Relaxed structures: TiGeSi

Biaxial strain was applied to TiGeSi in the (001) plane. Positive strain is tensile. Indices refer to the conventional cell of the ordered crystal (F222). The atoms and the rest of the lattice relaxed, so that the only stress is the imposed one.

TiGeSi (F222), -1% biaxial strain in the (001) plane, relaxed in PBEsol (VASP):
{"group": "F222", "cell": {"a": 4.828, "b": 8.279, "c": 8.65}, "sites": [["Ge", "8f", 0, 0.1652, 0], ["Si", "8i", 0.25, 0.0842, 0.25], ["Ti", "4b", 0, 0, 0.5], ["Ti", "4d", 0.25, 0.25, 0.75]]}

TiGeSi (F222), -0.5% biaxial strain in the (001) plane, relaxed in PBEsol (VASP):
{"group": "F222", "cell": {"a": 4.853, "b": 8.321, "c": 8.634}, "sites": [["Ge", "8f", 0, 0.1654, 0], ["Si", "8i", 0.25, 0.0837, 0.25], ["Ti", "4b", 0, 0, 0.5], ["Ti", "4d", 0.25, 0.25, 0.75]]}

TiGeSi (F222), +0.5% biaxial strain in the (001) plane, relaxed in PBEsol (VASP):
{"group": "F222", "cell": {"a": 4.901, "b": 8.405, "c": 8.601}, "sites": [["Ge", "8f", 0, 0.166, 0], ["Si", "8i", 0.25, 0.0827, 0.25], ["Ti", "4b", 0, 0, 0.5], ["Ti", "4d", 0.25, 0.25, 0.75]]}

TiGeSi (F222), +1% biaxial strain in the (001) plane, relaxed in PBEsol (VASP):
{"group": "F222", "cell": {"a": 4.926, "b": 8.446, "c": 8.587}, "sites": [["Ge", "8f", 0, 0.1663, 0], ["Si", "8i", 0.25, 0.0822, 0.25], ["Ti", "4b", 0, 0, 0.5], ["Ti", "4d", 0.25, 0.25, 0.75]]}

TiGeSi (F222), +1% biaxial strain in the (001) plane, other dimensions held, relaxed in PBEsol (VASP):
{"group": "F222", "cell": {"a": 4.926, "b": 8.446, "c": 8.617}, "sites": [["Ge", "8f", 0, 0.1662, 0], ["Si", "8i", 0.25, 0.0824, 0.25], ["Ti", "4b", 0, 0, 0.5], ["Ti", "4d", 0.25, 0.25, 0.75]]}
